Relaxed structures: VCr8

In VCr8, a fraction x of the Cr atoms was replaced by Fe. Every composition used one cell of 9 atoms with 8 of these sites, and the atoms and the lattice relaxed.

VCr8 (I4/mmm), relaxed in PBEsol:
{"group": "I4/mmm", "cell": {"a": 8.484, "c": 2.829}, "sites": [["Cr", "8h", 0.1687, 0.1687, 0.5], ["Cr", "8i", 0, 0.3344, 0], ["V", "2a", 0, 0, 0]]}

VCr7Fe (Fmm2), spin-polarized, relaxed in PBEsol:
{"group": "Fmm2", "cell": {"a": 2.823, "b": 11.96, "c": 11.949}, "sites": [["Cr", "4a", 0, 0, 0.3325], ["Cr", "8c", 0, 0.1659, 0.8319], ["Cr", "8c", 0, 0.1682, 0.5003], ["Cr", "8c", 0, 0.1686, 0.1676], ["Fe", "4a", 0, 0, 0.667], ["V", "4a", 0, 0, 0.001]]}

VCr3Fe5 (Imm2), spin-polarized, relaxed in PBEsol:
{"group": "Imm2", "cell": {"a": 2.825, "b": 8.418, "c": 8.375}, "sites": [["Cr", "2a", 0, 0, 0.6623], ["Cr", "4d", 0, 0.3315, 0.6699], ["Fe", "2a", 0, 0, 0.3336], ["Fe", "4d", 0, 0.3341, 0.9993], ["Fe", "4d", 0, 0.3341, 0.3315], ["V", "2a", 0, 0, 0.0026]]}

VCr2Fe6 (Immm), spin-polarized, relaxed in PBEsol (doubtful):
{"group": "Immm", "cell": {"a": 2.841, "b": 8.237, "c": 8.52}, "sites": [["Cr", "4i", 0, 0, 0.3356], ["Fe", "4g", 0, 0.3337, 0], ["Fe", "8l", 0, 0.3342, 0.3315], ["V", "2a", 0, 0, 0]]}
